Crystal record: SnTiSe3Te (P21/m)

This crystal was built from HfTiSe3Te (P21/m; itself made from HfSe2 by substitution) by replacing Hf by Sn.

We optimised the atoms and lattice with plane-wave rev-vdW-DF2 in VASP, keeping the symmetry. We then ran r2SCAN+rVV10 (VASP) and revPBE (GPAW) on the result.

Computing times, on virtual CPUs of a shared server
Method | k-points | One run
rev-vdW-DF2 (VASP) | 5×8×3 | not given
revPBE (GPAW) | 5×8×3 | 3.3 min on 8 CPUs
r2SCAN+rVV10 (VASP) | 5×8×3 | not given
One run is the wall time to compute the 12-atom cell from scratch, at fixed geometry with those k-points, plus any analysis of its bands, orbitals and charges, which differs between methods.

The density of states is a broadened average over interpolated bands, and can be 20% or more from the value at the Fermi level itself.

The crystal is monoclinic (P21/m). Its primitive cell in fractional coordinates:
a, b, c = 6.582, 3.726, 12.525 Å; α, β, γ = 90°, 89.14°, 90°
Ti 0.7569 0.75 0.9939
Ti 0.2431 0.25 0.0061
Se 0.913 0.25 0.1162
Se 0.585 0.25 0.885
Se 0.9307 0.25 0.6345
Se 0.0693 0.75 0.3655
Se 0.415 0.75 0.115
Se 0.087 0.75 0.8838
Te 0.5942 0.25 0.3489
Te 0.4058 0.75 0.6511
Sn 0.7556 0.75 0.5101
Sn 0.2444 0.25 0.4899

Formation energy (eV/atom): rev-vdW-DF2 gives −0.614
Volume per atom (Å³): rev-vdW-DF2 gives 25.60
Density of states within 0.4 eV of E_F (states/eV per atom): rev-vdW-DF2 gives 0.45, r2SCAN+rVV10 gives 0.34, revPBE gives 0.41

It has no band gap in rev-vdW-DF2, and the states at the Fermi level are mainly Ti d, Se p and Te p.